SrLa5In4 (P4/mmm)

The starting structure is a calculated one from the Alexandria database (agm006056555).

Method
Our DFT code relaxed the cell in r2SCAN, with our DFT code's soft PAW datasets, plane waves to 500 eV, Gaussian smearing of 0.1 eV. That geometry also served for the hybrid HSE06 (our DFT code) and optPBE-vdW (VASP). A copy was also relaxed with PBEsol (our DFT code).

Computing times, on virtual CPUs of a shared AMD EPYC server
Method | k-points | One run
r2SCAN (our DFT code) | 8×8×2 | 75 s on 1 CPU
r2SCAN (VASP) | 8×8×2 | not given
PBEsol (our DFT code) | 8×8×2 | 54 s on 1 CPU
optPBE-vdW (VASP) | 8×8×2 | not given
r2SCAN+D3(BJ)-ATM+SOC (our DFT code) | 8×8×2 | 81 s on 2 CPUs
HSE06 (our DFT code) | 8×8×2 | 2.5 min on 8 CPUs
One run is the wall time to compute the 10-atom cell from scratch, at fixed geometry with those k-points, plus any analysis of its bands, orbitals and charges, which differs between methods.

HSE06 tends to make a metal's bands too wide and its moments too large, so a GGA is often nearer to measurement. optPBE-vdW is a nonlocal van der Waals functional whose exchange was fitted to molecular dimers. The density of states is a broadened average over interpolated bands, and can be 20% or more from the value at the Fermi level itself.

Structure
The crystal is tetragonal (P4/mmm). Its primitive cell in extended XYZ format, in Å:
10
Lattice="3.9552 0 0 0 3.9552 0 0 0 22.0744" pbc="T T T"
Sr 0 0 0
In 0 0 5.066
In 0 0 17.008
In 0 0 9.064
In 0 0 13.01
La 1.978 1.978 11.037
La 1.978 1.978 3.203
La 1.978 1.978 18.871
La 1.978 1.978 7.094
La 1.978 1.978 14.98

Properties
Formation energy (eV/atom): r2SCAN gives −0.472, PBEsol gives −0.378
Volume per atom (Å³): r2SCAN gives 34.53, PBEsol gives 32.37
Bulk modulus (GPa): PBEsol gives 35
Density of states at E_F (states/eV per atom): r2SCAN gives 0.79, HSE06 gives 0.59, PBEsol gives 0.89, optPBE-vdW gives 0.97
Shear modulus (GPa): PBEsol gives 16
Debye temperature from elasticity (K): PBEsol gives 166
Highest phonon at Γ (cm⁻¹): PBEsol gives 114

It has no band gap in r2SCAN. It has none in HSE06 either. The machine-learned potential PET-MAD-S 1.6 has no result, as it relaxes the parent to another structure.

Stability
At 0 K, PBEsol finds no imaginary vibration at the zone centre.